Crystal record: CaGa5 (F-43m)

CaGa5 was built from CaAu5 (F-43m) by replacing Au by Ga.

Method
Structure relaxed by PBE in the program VASP. Relaxed separately: the machine-learned potential MACE-MPA-0.

Computing times, on virtual CPUs of a shared server
Method | k-points | One run
PBE (VASP) | 8×8×8 | not given
r2SCAN (GPAW) | 8×8×8 | 1.9 min on 2 CPUs
MACE-MPA-0 | n/a | under 1 s on 1 CPU
One run is the wall time to compute the 6-atom cell from scratch, at fixed geometry with those k-points, plus any analysis of its bands, orbitals and charges, which differs between methods.

The density of states is a broadened average over interpolated bands, and can be 20% or more from the value at the Fermi level itself.

Structure
The crystal is cubic (F-43m). Its primitive cell in fractional coordinates:
a, b, c = 5.604, 5.604, 5.604 Å; α, β, γ = 60°, 60°, 60°
Ca 0 0 0
Ga 0.6243 0.6243 0.6243
Ga 0.6243 0.6243 0.127
Ga 0.25 0.25 0.25
Ga 0.6243 0.127 0.6243
Ga 0.127 0.6243 0.6243

Properties
Method | Formation energy (eV/atom) | Volume per atom (Å³) | Bulk modulus (GPa) | Density of states at E_F (states/eV per atom)
PBE | −0.189 | 20.74 | n/a | 0.60
MACE-MPA-0 | −0.216 | 20.33 | 41 | n/a

It has no band gap in PBE.

Stability
At 0 K, MACE-MPA-0 finds no imaginary vibration in a supercell of 48 atoms.